Relaxed structures: PdAl

Films of PdAl with (110) faces were cut to different thicknesses. Each has the bulk's composition, and bare surfaces. The in-plane lattice was held at the bulk's, and all atoms relaxed.

The (110) surface of PdAl (Pm-3m), 4.4 Å film, relaxed in PBE (Quantum ESPRESSO):
4
Lattice="4.3525 0 0 0 3.0777 0 0 0 15.1753" pbc="T T F"
Pd 0 1.539 6.518
Al 2.176 0 6.557
Al 0 0 8.619
Pd 2.176 1.539 8.657

The (110) surface of PdAl (Pm-3m), 6.5 Å film, relaxed in PBE (Quantum ESPRESSO):
6
Lattice="4.3525 0 0 0 3.0777 0 0 0 17.3507" pbc="T T F"
Al 2.176 0 6.462
Pd 0 1.539 6.612
Al 0 0 8.675
Pd 2.176 1.539 8.675
Pd 0 1.539 10.739
Al 2.176 0 10.889

The (110) surface of PdAl (Pm-3m), 8.7 Å film, relaxed in PBE (Quantum ESPRESSO):
8
Lattice="4.3525 0 0 0 3.0777 0 0 0 19.526" pbc="T T F"
Al 2.176 0 6.476
Pd 0 1.539 6.578
Al 0 0 8.613
Pd 2.176 1.539 8.756
Pd 0 1.539 10.77
Al 2.176 0 10.913
Pd 2.176 1.539 12.948
Al 0 0 13.05

The (110) surface of PdAl (Pm-3m), 10.9 Å film, relaxed in PBE (Quantum ESPRESSO):
10
Lattice="4.3525 0 0 0 3.0777 0 0 0 21.7013" pbc="T T F"
Al 2.176 0 6.459
Pd 0 1.539 6.571
Al 0 0 8.623
Pd 2.176 1.539 8.741
Al 2.176 0 10.851
Pd 0 1.539 10.851
Pd 2.176 1.539 12.96
Al 0 0 13.078
Pd 0 1.539 15.13
Al 2.176 0 15.242
